Relaxed structures: SrAgCuGe2

In SrAgCuGe2, every Cu atom was replaced by Li, Zn or Au. Each began in the structure of SrAgCuGe2, and the atoms and the lattice relaxed within its symmetry.

SrAgCuGe2 (I-4m2), relaxed in optPBE-vdW (VASP):
{"group": "I-4m2", "cell": {"a": 4.431, "c": 10.617}, "sites": [["Ag", "2d", 0, 0.5, 0.75], ["Cu", "2c", 0, 0.5, 0.25], ["Ge", "4e", 0, 0, 0.3803], ["Sr", "2a", 0, 0, 0]]}

SrAgLiGe2 (I-4m2), relaxed in PBEsol (our DFT code):
{"group": "I-4m2", "cell": {"a": 4.341, "c": 10.858}, "sites": [["Ag", "2d", 0, 0.5, 0.75], ["Ge", "4e", 0, 0, 0.3877], ["Li", "2c", 0, 0.5, 0.25], ["Sr", "2a", 0, 0, 0]]}

SrAgLiGe2 (I-4m2), relaxed in optPBE-vdW (VASP):
{"group": "I-4m2", "cell": {"a": 4.423, "c": 11.139}, "sites": [["Ag", "2d", 0, 0.5, 0.75], ["Ge", "4e", 0, 0, 0.3892], ["Li", "2c", 0, 0.5, 0.25], ["Sr", "2a", 0, 0, 0]]}

SrAgLiGe2 (I-4m2), relaxed in HSE06 (our DFT code):
{"group": "I-4m2", "cell": {"a": 4.398, "c": 11.017}, "sites": [["Ag", "2d", 0, 0.5, 0.75], ["Ge", "4e", 0, 0, 0.3902], ["Li", "2c", 0, 0.5, 0.25], ["Sr", "2a", 0, 0, 0]]}

SrAgZnGe2 (I-4m2), relaxed in PBEsol (our DFT code):
{"group": "I-4m2", "cell": {"a": 4.335, "c": 10.783}, "sites": [["Ag", "2d", 0, 0.5, 0.75], ["Ge", "4e", 0, 0, 0.3842], ["Sr", "2a", 0, 0, 0], ["Zn", "2c", 0, 0.5, 0.25]]}

SrAgZnGe2 (I-4m2), relaxed in optPBE-vdW (VASP):
{"group": "I-4m2", "cell": {"a": 4.44, "c": 11.048}, "sites": [["Ag", "2d", 0, 0.5, 0.75], ["Ge", "4e", 0, 0, 0.3851], ["Sr", "2a", 0, 0, 0], ["Zn", "2c", 0, 0.5, 0.25]]}

SrAgZnGe2 (I-4m2), relaxed in HSE06 (our DFT code):
{"group": "I-4m2", "cell": {"a": 4.396, "c": 10.91}, "sites": [["Ag", "2d", 0, 0.5, 0.75], ["Ge", "4e", 0, 0, 0.3856], ["Sr", "2a", 0, 0, 0], ["Zn", "2c", 0, 0.5, 0.25]]}

SrAgAuGe2 (I-4m2), relaxed in PBEsol (our DFT code):
{"group": "I-4m2", "cell": {"a": 4.45, "c": 10.524}, "sites": [["Ag", "2d", 0, 0.5, 0.75], ["Au", "2c", 0, 0.5, 0.25], ["Ge", "4e", 0, 0, 0.3819], ["Sr", "2a", 0, 0, 0]]}

SrAgAuGe2 (I-4m2), relaxed in optPBE-vdW (VASP):
{"group": "I-4m2", "cell": {"a": 4.565, "c": 10.71}, "sites": [["Ag", "2d", 0, 0.5, 0.75], ["Au", "2c", 0, 0.5, 0.25], ["Ge", "4e", 0, 0, 0.3824], ["Sr", "2a", 0, 0, 0]]}

SrAgAuGe2 (I-4m2), relaxed in HSE06 (our DFT code):
{"group": "I-4m2", "cell": {"a": 4.501, "c": 10.619}, "sites": [["Ag", "2d", 0, 0.5, 0.75], ["Au", "2c", 0, 0.5, 0.25], ["Ge", "4e", 0, 0, 0.384], ["Sr", "2a", 0, 0, 0]]}

SrAgLiGe2 (I-4m2), held on the lattice of SrAgCuGe2, relaxed in r2SCAN (our DFT code):
{"group": "I-4m2", "cell": {"a": 4.368, "c": 10.493}, "sites": [["Ag", "2d", 0, 0.5, 0.75], ["Ge", "4e", 0, 0, 0.3863], ["Li", "2c", 0, 0.5, 0.25], ["Sr", "2a", 0, 0, 0]]}

SrAgLiGe2 (I-4m2), held on the lattice of SrAgCuGe2, relaxed in PBEsol (our DFT code):
{"group": "I-4m2", "cell": {"a": 4.327, "c": 10.404}, "sites": [["Ag", "2d", 0, 0.5, 0.75], ["Ge", "4e", 0, 0, 0.3849], ["Li", "2c", 0, 0.5, 0.25], ["Sr", "2a", 0, 0, 0]]}

SrAgLiGe2 (I-4m2), held on the lattice of SrAgCuGe2, relaxed in optPBE-vdW (VASP):
{"group": "I-4m2", "cell": {"a": 4.431, "c": 10.618}, "sites": [["Ag", "2d", 0, 0.5, 0.75], ["Ge", "4e", 0, 0, 0.3858], ["Li", "2c", 0, 0.5, 0.25], ["Sr", "2a", 0, 0, 0]]}

SrAgLiGe2 (I-4m2), held on the lattice of SrAgCuGe2, relaxed in HSE06 (our DFT code):
{"group": "I-4m2", "cell": {"a": 4.398, "c": 10.496}, "sites": [["Ag", "2d", 0, 0.5, 0.75], ["Ge", "4e", 0, 0, 0.3862], ["Li", "2c", 0, 0.5, 0.25], ["Sr", "2a", 0, 0, 0]]}
